Relaxed structures: InAlAsSb

One point defect at a time was put into InAlAsSb: Sb-on-As antisite (next to 4 In); In vacancy (next to 4 As). The perfect cell has 36 atoms. Its lattice was held, and the atoms relaxed.

InAlAsSb (P3m1), relaxed in r2SCAN (VASP):
{"group": "P3m1", "cell": {"a": 4.331, "c": 21.366}, "sites": [["Al", "1a", 0, 0, 0.9825], ["Al", "1b", "1/3", "2/3", 0.6671], ["Al", "1c", "2/3", "1/3", 0.8353], ["As", "1a", 0, 0, 0.6349], ["As", "1c", "2/3", "1/3", 0.469], ["As", "1c", "2/3", "1/3", 0.9509], ["In", "1a", 0, 0, 0.5105], ["In", "1b", "1/3", "2/3", 0.1612], ["In", "1c", "2/3", "1/3", 0.3462], ["Sb", "1a", 0, 0, 0.1076], ["Sb", "1b", "1/3", "2/3", 0.2923], ["Sb", "1b", "1/3", "2/3", 0.7924]]}

InAlAsSb (P3m1), relaxed in PBEsol (VASP):
{"group": "P3m1", "cell": {"a": 4.319, "c": 21.277}, "sites": [["Al", "1a", 0, 0, 0.0175], ["Al", "1b", "1/3", "2/3", 0.1647], ["Al", "1c", "2/3", "1/3", 0.3334], ["As", "1a", 0, 0, 0.365], ["As", "1b", "1/3", "2/3", 0.0487], ["As", "1b", "1/3", "2/3", 0.531], ["In", "1a", 0, 0, 0.4896], ["In", "1b", "1/3", "2/3", 0.6538], ["In", "1c", "2/3", "1/3", 0.8387], ["Sb", "1a", 0, 0, 0.8921], ["Sb", "1c", "2/3", "1/3", 0.2078], ["Sb", "1c", "2/3", "1/3", 0.7077]]}

A neutral Sb-on-As antisite (next to 4 In) in InAlAsSb (P3m1), 36-atom cell, relaxed in r2SCAN (VASP):
{"group": "P31m", "cell": {"a": 7.501, "c": 21.366}, "sites": [["Al", "1a", 0, 0, 0.1641], ["Al", "2b", "1/3", "2/3", 0.1642], ["Al", "3c", 0, 0.3334, 0.3314], ["Al", "3c", 0, 0.667, 0.018], ["As", "1a", 0, 0, 0.0491], ["As", "2b", "1/3", "2/3", 0.049], ["As", "2b", "1/3", "2/3", 0.5305], ["As", "3c", 0, 0.665, 0.3628], ["In", "1a", 0, 0, 0.6628], ["In", "2b", "1/3", "2/3", 0.6533], ["In", "3c", 0, 0.3364, 0.8404], ["In", "3c", 0, 0.6533, 0.4866], ["Sb", "1a", 0, 0, 0.533], ["Sb", "3c", 0, 0.3329, 0.2066], ["Sb", "3c", 0, 0.3395, 0.7097], ["Sb", "3c", 0, 0.6689, 0.8934]]}

A neutral Sb-on-As antisite (next to 4 In) in InAlAsSb (P3m1), 36-atom cell, relaxed in PBEsol (VASP):
{"group": "P31m", "cell": {"a": 7.48, "c": 21.277}, "sites": [["Al", "1a", 0, 0, 0.1641], ["Al", "2b", "1/3", "2/3", 0.1643], ["Al", "3c", 0, 0.3332, 0.3319], ["Al", "3c", 0, 0.667, 0.0181], ["As", "1a", 0, 0, 0.0486], ["As", "2b", "1/3", "2/3", 0.0485], ["As", "2b", "1/3", "2/3", 0.5306], ["As", "3c", 0, 0.6651, 0.3629], ["In", "1a", 0, 0, 0.6627], ["In", "2b", "1/3", "2/3", 0.6534], ["In", "3c", 0, 0.3364, 0.8402], ["In", "3c", 0, 0.6533, 0.4867], ["Sb", "1a", 0, 0, 0.533], ["Sb", "3c", 0, 0.3329, 0.2068], ["Sb", "3c", 0, 0.3395, 0.7096], ["Sb", "3c", 0, 0.669, 0.8931]]}

A neutral In vacancy (next to 4 As) in InAlAsSb (P3m1), 36-atom cell, spin-polarized, relaxed in r2SCAN (VASP):
{"group": "P31m", "cell": {"a": 7.501, "c": 21.366}, "sites": [["Al", "1a", 0, 0, 0.0178], ["Al", "2b", "1/3", "2/3", 0.018], ["Al", "3c", 0, 0.3333, 0.1675], ["Al", "3c", 0, 0.6625, 0.3378], ["As", "1a", 0, 0, 0.3624], ["As", "2b", "1/3", "2/3", 0.3696], ["As", "3c", 0, 0.3007, 0.5246], ["As", "3c", 0, 0.3334, 0.0508], ["In", "2b", "1/3", "2/3", 0.4972], ["In", "3c", 0, 0.3337, 0.6453], ["In", "3c", 0, 0.6661, 0.8363], ["Sb", "1a", 0, 0, 0.892], ["Sb", "2b", "1/3", "2/3", 0.8923], ["Sb", "3c", 0, 0.6672, 0.2107], ["Sb", "3c", 0, 0.6675, 0.7052]]}

A neutral In vacancy (next to 4 As) in InAlAsSb (P3m1), 36-atom cell, spin-polarized, relaxed in PBEsol (VASP):
{"group": "P31m", "cell": {"a": 7.48, "c": 21.277}, "sites": [["Al", "1a", 0, 0, 0.0181], ["Al", "2b", "1/3", "2/3", 0.0184], ["Al", "3c", 0, 0.3337, 0.1689], ["Al", "3c", 0, 0.6716, 0.3407], ["As", "1a", 0, 0, 0.3759], ["As", "2b", "1/3", "2/3", 0.3687], ["As", "3c", 0, 0.2925, 0.5213], ["As", "3c", 0, 0.3337, 0.0511], ["In", "2b", "1/3", "2/3", 0.4961], ["In", "3c", 0, 0.3344, 0.6428], ["In", "3c", 0, 0.6658, 0.8347], ["Sb", "1a", 0, 0, 0.8912], ["Sb", "2b", "1/3", "2/3", 0.8916], ["Sb", "3c", 0, 0.668, 0.2125], ["Sb", "3c", 0, 0.6682, 0.7031]]}
